Cu2VS4 (P-42m)

The starting structure is a calculated one from the Alexandria database (agm006023222).

How was it computed?
r2SCAN+D3(BJ): meta-GGA DFT (VASP), gave the structure

Computing times, on virtual CPUs of a shared Intel Xeon server
Method | k-points | One run
r2SCAN+D3(BJ) (VASP) | 8×8×8 | not given
r2SCAN+D3(BJ) (GPAW) | 8×8×8 | 3.1 min on 8 CPUs
r2SCAN (VASP) | 8×8×8 | not given
MS0 (VASP) | 8×8×8 | not given
One run is the wall time to compute the 7-atom cell from scratch, at fixed geometry with those k-points, plus any analysis of its bands, orbitals and charges, which differs between methods.

The formation energy's elemental references include the S8 molecule. The density of states is a broadened average over interpolated bands, and can be 20% or more from the value at the Fermi level itself.

Where are the atoms?
The crystal is tetragonal (P-42m). Its primitive cell in extended XYZ format, in Å:
7
Lattice="5.3567 0 0 0 5.3567 0 0 0 4.9283" pbc="T T T"
S 1.262 1.262 1.229
S 1.262 4.095 3.699
S 4.095 4.095 1.229
S 4.095 1.262 3.699
V 0 0 0
Cu 2.678 0 0
Cu 0 2.678 0

What does the calculation predict?
Formation energy (eV/atom): r2SCAN+D3(BJ) gives −0.625
Volume per atom (Å³): r2SCAN+D3(BJ) gives 20.20
Density of states within 0.4 eV of E_F (states/eV per atom): r2SCAN+D3(BJ) gives 0.62

It has no band gap in r2SCAN+D3(BJ), and the states at the Fermi level are mainly S p and Cu d. The hybrid HSE06+D3(BJ) in the program VASP has no result, as it failed a test of convergence.